Relaxed structures: Fe3Ga

Biaxial strain was applied to Fe3Ga in the (0001) plane. Positive strain is tensile. The atoms and the rest of the lattice relaxed, so that the only stress is the imposed one.

Fe3Ga (P63/mmc), -1% biaxial strain in the (0001) plane, spin-polarized, relaxed in PBEsol (VASP):
{"group": "P6_3/mmc", "cell": {"a": 5.043, "c": 4.136}, "sites": [["Fe", "6h", 0.1603, 0.3207, 0.75], ["Ga", "2c", "1/3", "2/3", 0.25]]}

Fe3Ga (P63/mmc), -2% biaxial strain in the (0001) plane, spin-polarized, relaxed in PBEsol (VASP):
{"group": "P6_3/mmc", "cell": {"a": 4.992, "c": 4.158}, "sites": [["Fe", "6h", 0.1608, 0.3217, 0.75], ["Ga", "2c", "1/3", "2/3", 0.25]]}

Fe3Ga (P63/mmc), -3% biaxial strain in the (0001) plane, spin-polarized, relaxed in PBEsol (VASP):
{"group": "P6_3/mmc", "cell": {"a": 4.941, "c": 4.179}, "sites": [["Fe", "6h", 0.1614, 0.3229, 0.75], ["Ga", "2c", "1/3", "2/3", 0.25]]}

Fe3Ga (P63/mmc), -3% biaxial strain in the (0001) plane, other dimensions held, spin-polarized, relaxed in PBEsol (VASP):
{"group": "P6_3/mmc", "cell": {"a": 4.941, "c": 4.113}, "sites": [["Fe", "6h", 0.1615, 0.3229, 0.75], ["Ga", "2c", "1/3", "2/3", 0.25]]}
